Relaxed structures: NbPd3Zn2

In NbPd3Zn2, every Pd atom was replaced by Co, Ag or Au. Each began in the structure of NbPd3Zn2, and the atoms and the lattice relaxed within its symmetry.

NbPd3Zn2 (P4/mmm), relaxed in PBEsol (VASP):
{"group": "P4/mmm", "cell": {"a": 2.835, "c": 10.742}, "sites": [["Nb", "1a", 0, 0, 0], ["Pd", "1d", 0.5, 0.5, 0.5], ["Pd", "2h", 0.5, 0.5, 0.1836], ["Zn", "2g", 0, 0, 0.3422]]}

NbPd3Zn2 (P4/mmm), relaxed in BEEF-vdW (VASP):
{"group": "P4/mmm", "cell": {"a": 2.897, "c": 10.99}, "sites": [["Nb", "1a", 0, 0, 0], ["Pd", "1d", 0.5, 0.5, 0.5], ["Pd", "2h", 0.5, 0.5, 0.1819], ["Zn", "2g", 0, 0, 0.341]]}

NbPd3Zn2 (P4/mmm), relaxed in LDA (SIESTA):
{"group": "P4/mmm", "cell": {"a": 2.799, "c": 10.655}, "sites": [["Nb", "1a", 0, 0, 0], ["Pd", "1d", 0.5, 0.5, 0.5], ["Pd", "2h", 0.5, 0.5, 0.1853], ["Zn", "2g", 0, 0, 0.3426]]}

NbCo3Zn2 (P4/mmm), spin-polarized, relaxed in PBEsol (VASP):
{"group": "P4/mmm", "cell": {"a": 2.992, "c": 8.189}, "sites": [["Co", "1d", 0.5, 0.5, 0.5], ["Co", "2h", 0.5, 0.5, 0.1694], ["Nb", "1a", 0, 0, 0], ["Zn", "2g", 0, 0, 0.342]]}

NbAg3Zn2 (P4/mmm), relaxed in PBEsol (VASP):
{"group": "P4/mmm", "cell": {"a": 2.807, "c": 11.966}, "sites": [["Ag", "1d", 0.5, 0.5, 0.5], ["Ag", "2h", 0.5, 0.5, 0.1817], ["Nb", "1a", 0, 0, 0], ["Zn", "2g", 0, 0, 0.3394]]}

NbAg3Zn2 (P4/mmm), relaxed in BEEF-vdW (VASP):
{"group": "P4/mmm", "cell": {"a": 2.869, "c": 12.471}, "sites": [["Ag", "1d", 0.5, 0.5, 0.5], ["Ag", "2h", 0.5, 0.5, 0.1788], ["Nb", "1a", 0, 0, 0], ["Zn", "2g", 0, 0, 0.3378]]}

NbAu3Zn2 (P4/mmm), relaxed in PBEsol (VASP):
{"group": "P4/mmm", "cell": {"a": 2.942, "c": 11.034}, "sites": [["Au", "1d", 0.5, 0.5, 0.5], ["Au", "2h", 0.5, 0.5, 0.1775], ["Nb", "1a", 0, 0, 0], ["Zn", "2g", 0, 0, 0.3384]]}

NbAu3Zn2 (P4/mmm), relaxed in BEEF-vdW (VASP):
{"group": "P4/mmm", "cell": {"a": 3.016, "c": 11.314}, "sites": [["Au", "1d", 0.5, 0.5, 0.5], ["Au", "2h", 0.5, 0.5, 0.1748], ["Nb", "1a", 0, 0, 0], ["Zn", "2g", 0, 0, 0.3365]]}

NbAu3Zn2 (P4/mmm), relaxed in LDA (SIESTA):
{"group": "P4/mmm", "cell": {"a": 2.924, "c": 10.707}, "sites": [["Au", "1d", 0.5, 0.5, 0.5], ["Au", "2h", 0.5, 0.5, 0.1823], ["Nb", "1a", 0, 0, 0], ["Zn", "2g", 0, 0, 0.3402]]}

NbAg3Zn2 (P4/mmm), held on the lattice of NbPd3Zn2, relaxed in r2SCAN (VASP):
{"group": "P4/mmm", "cell": {"a": 2.861, "c": 10.759}, "sites": [["Ag", "1d", 0.5, 0.5, 0.5], ["Ag", "2h", 0.5, 0.5, 0.187], ["Nb", "1a", 0, 0, 0], ["Zn", "2g", 0, 0, 0.3416]]}

NbAg3Zn2 (P4/mmm), held on the lattice of NbPd3Zn2, relaxed in PBEsol (VASP):
{"group": "P4/mmm", "cell": {"a": 2.835, "c": 10.743}, "sites": [["Ag", "1d", 0.5, 0.5, 0.5], ["Ag", "2h", 0.5, 0.5, 0.186], ["Nb", "1a", 0, 0, 0], ["Zn", "2g", 0, 0, 0.3416]]}

NbAg3Zn2 (P4/mmm), held on the lattice of NbPd3Zn2, relaxed in BEEF-vdW (VASP):
{"group": "P4/mmm", "cell": {"a": 2.897, "c": 10.99}, "sites": [["Ag", "1d", 0.5, 0.5, 0.5], ["Ag", "2h", 0.5, 0.5, 0.1844], ["Nb", "1a", 0, 0, 0], ["Zn", "2g", 0, 0, 0.3403]]}
